Relaxed structures: TiPt2Ga

In TiPt2Ga, every Pt atom was replaced by Cu, Ag or Au. Each began in the structure of TiPt2Ga, and the atoms and the lattice relaxed within its symmetry.

TiPt2Ga (P63/mmc), relaxed in rev-vdW-DF2 (VASP):
{"group": "P6_3/mmc", "cell": {"a": 4.224, "c": 8.341}, "sites": [["Ga", "2a", 0, 0, 0], ["Pt", "4f", "1/3", "2/3", 0.5891], ["Ti", "2c", "1/3", "2/3", 0.25]]}

TiPt2Ga (P63/mmc), relaxed in MS0 (VASP):
{"group": "P6_3/mmc", "cell": {"a": 4.189, "c": 8.246}, "sites": [["Ga", "2a", 0, 0, 0], ["Pt", "4f", "1/3", "2/3", 0.588], ["Ti", "2c", "1/3", "2/3", 0.25]]}

TiPt2Ga (P63/mmc), relaxed in r2SCAN+SOC (our DFT code):
{"group": "P6_3/mmc", "cell": {"a": 4.21, "c": 8.316}, "sites": [["Ga", "2a", 0, 0, 0], ["Pt", "4f", "1/3", "2/3", 0.5886], ["Ti", "2c", "1/3", "2/3", 0.25]]}

TiPt2Ga (P63/mmc), relaxed in HSE06 (our DFT code):
{"group": "P6_3/mmc", "cell": {"a": 4.215, "c": 8.276}, "sites": [["Ga", "2a", 0, 0, 0], ["Pt", "4f", "1/3", "2/3", 0.5874], ["Ti", "2c", "1/3", "2/3", 0.25]]}

TiCu2Ga (P63/mmc), relaxed in PBEsol (our DFT code):
{"group": "P6_3/mmc", "cell": {"a": 4.064, "c": 7.597}, "sites": [["Cu", "4f", "1/3", "2/3", 0.5906], ["Ga", "2a", 0, 0, 0], ["Ti", "2c", "1/3", "2/3", 0.25]]}

TiCu2Ga (P63/mmc), relaxed in rev-vdW-DF2 (VASP):
{"group": "P6_3/mmc", "cell": {"a": 4.097, "c": 7.666}, "sites": [["Cu", "4f", "1/3", "2/3", 0.5914], ["Ga", "2a", 0, 0, 0], ["Ti", "2c", "1/3", "2/3", 0.25]]}

TiCu2Ga (P63/mmc), relaxed in MS0 (VASP):
{"group": "P6_3/mmc", "cell": {"a": 4.066, "c": 7.605}, "sites": [["Cu", "4f", "1/3", "2/3", 0.5904], ["Ga", "2a", 0, 0, 0], ["Ti", "2c", "1/3", "2/3", 0.25]]}

TiCu2Ga (P63/mmc), relaxed in r2SCAN+SOC (our DFT code):
{"group": "P6_3/mmc", "cell": {"a": 4.079, "c": 7.647}, "sites": [["Cu", "4f", "1/3", "2/3", 0.5907], ["Ga", "2a", 0, 0, 0], ["Ti", "2c", "1/3", "2/3", 0.25]]}

TiCu2Ga (P63/mmc), relaxed in HSE06 (our DFT code):
{"group": "P6_3/mmc", "cell": {"a": 4.109, "c": 7.635}, "sites": [["Cu", "4f", "1/3", "2/3", 0.5907], ["Ga", "2a", 0, 0, 0], ["Ti", "2c", "1/3", "2/3", 0.25]]}

TiAg2Ga (P63/mmc), unstable to distortion according to a learned potential, relaxed in PBEsol (our DFT code):
{"group": "P6_3/mmc", "cell": {"a": 4.346, "c": 8.264}, "sites": [["Ag", "4f", "1/3", "2/3", 0.5892], ["Ga", "2a", 0, 0, 0], ["Ti", "2c", "1/3", "2/3", 0.25]]}

TiAg2Ga (P63/mmc), unstable to distortion according to a learned potential, relaxed in r2SCAN+SOC (our DFT code):
{"group": "P6_3/mmc", "cell": {"a": 4.368, "c": 8.35}, "sites": [["Ag", "4f", "1/3", "2/3", 0.5898], ["Ga", "2a", 0, 0, 0], ["Ti", "2c", "1/3", "2/3", 0.25]]}

TiAg2Ga (P63/mmc), unstable to distortion according to a learned potential, relaxed in HSE06 (our DFT code):
{"group": "P6_3/mmc", "cell": {"a": 4.391, "c": 8.3}, "sites": [["Ag", "4f", "1/3", "2/3", 0.5891], ["Ga", "2a", 0, 0, 0], ["Ti", "2c", "1/3", "2/3", 0.25]]}

TiAu2Ga (P63/mmc), unstable to distortion according to a learned potential, relaxed in PBEsol (our DFT code) (doubtful: two programs disagree under PBEsol):
{"group": "P6_3/mmc", "cell": {"a": 4.351, "c": 8.332}, "sites": [["Au", "4f", "1/3", "2/3", 0.5898], ["Ga", "2a", 0, 0, 0], ["Ti", "2c", "1/3", "2/3", 0.25]]}

TiAu2Ga (P63/mmc), unstable to distortion according to a learned potential, relaxed in r2SCAN+SOC (our DFT code):
{"group": "P6_3/mmc", "cell": {"a": 4.354, "c": 8.415}, "sites": [["Au", "4f", "1/3", "2/3", 0.5907], ["Ga", "2a", 0, 0, 0], ["Ti", "2c", "1/3", "2/3", 0.25]]}

TiAu2Ga (P63/mmc), unstable to distortion according to a learned potential, relaxed in HSE06 (our DFT code):
{"group": "P6_3/mmc", "cell": {"a": 4.379, "c": 8.348}, "sites": [["Au", "4f", "1/3", "2/3", 0.5896], ["Ga", "2a", 0, 0, 0], ["Ti", "2c", "1/3", "2/3", 0.25]]}

TiAu2Ga (P63/mmc), held on the lattice of TiPt2Ga, relaxed in r2SCAN (our DFT code):
{"group": "P6_3/mmc", "cell": {"a": 4.211, "c": 8.335}, "sites": [["Au", "4f", "1/3", "2/3", 0.5921], ["Ga", "2a", 0, 0, 0], ["Ti", "2c", "1/3", "2/3", 0.25]]}

TiAu2Ga (P63/mmc), held on the lattice of TiPt2Ga, relaxed in PBEsol (our DFT code):
{"group": "P6_3/mmc", "cell": {"a": 4.199, "c": 8.268}, "sites": [["Au", "4f", "1/3", "2/3", 0.5914], ["Ga", "2a", 0, 0, 0], ["Ti", "2c", "1/3", "2/3", 0.25]]}

TiAu2Ga (P63/mmc), held on the lattice of TiPt2Ga, relaxed in r2SCAN+SOC (our DFT code):
{"group": "P6_3/mmc", "cell": {"a": 4.21, "c": 8.316}, "sites": [["Au", "4f", "1/3", "2/3", 0.5919], ["Ga", "2a", 0, 0, 0], ["Ti", "2c", "1/3", "2/3", 0.25]]}

TiAu2Ga (P63/mmc), held on the lattice of TiPt2Ga, relaxed in HSE06 (our DFT code):
{"group": "P6_3/mmc", "cell": {"a": 4.214, "c": 8.276}, "sites": [["Au", "4f", "1/3", "2/3", 0.5915], ["Ga", "2a", 0, 0, 0], ["Ti", "2c", "1/3", "2/3", 0.25]]}
